Relaxed structures: ScZrVMn

Shear strain was applied to ScZrVMn between [100] and [010]. The strain is the decrease of the right angle between them, in hundredths of a radian. Indices refer to the conventional cell of the ordered crystal (Pmmm). On the tetragonal axes of the simpler crystal in which Sc and Zr aren't told apart, [010] is of the type <100> and [100] is of the type <001>. Only the atoms relaxed in the strained cells.

ScZrVMn (Pmmm), +2.25% shear strain between [100] and [010], spin-polarized, not the ground state, relaxed in PBEsol (GPAW):
{"group": "P2/m", "cell": {"a": 3.284, "b": 4.607, "c": 4.467, "beta": 91.29}, "sites": [["Mn", "1d", 0.5, 0, 0], ["Sc", "1b", 0, 0.5, 0], ["V", "1h", 0.5, 0.5, 0.5], ["Zr", "1c", 0, 0, 0.5]]}

ScZrVMn (Pmmm), +4.5% shear strain between [100] and [010], spin-polarized, not the ground state, relaxed in PBEsol (GPAW):
{"group": "P2/m", "cell": {"a": 3.284, "b": 4.607, "c": 4.467, "beta": 92.58}, "sites": [["Mn", "1d", 0.5, 0, 0], ["Sc", "1b", 0, 0.5, 0], ["V", "1h", 0.5, 0.5, 0.5], ["Zr", "1c", 0, 0, 0.5]]}

ScZrVMn (Pmmm), +6.75% shear strain between [100] and [010], spin-polarized, not the ground state, relaxed in PBEsol (GPAW):
{"group": "P2/m", "cell": {"a": 3.285, "b": 4.607, "c": 4.469, "beta": 93.87}, "sites": [["Mn", "1d", 0.5, 0, 0], ["Sc", "1b", 0, 0.5, 0], ["V", "1h", 0.5, 0.5, 0.5], ["Zr", "1c", 0, 0, 0.5]]}
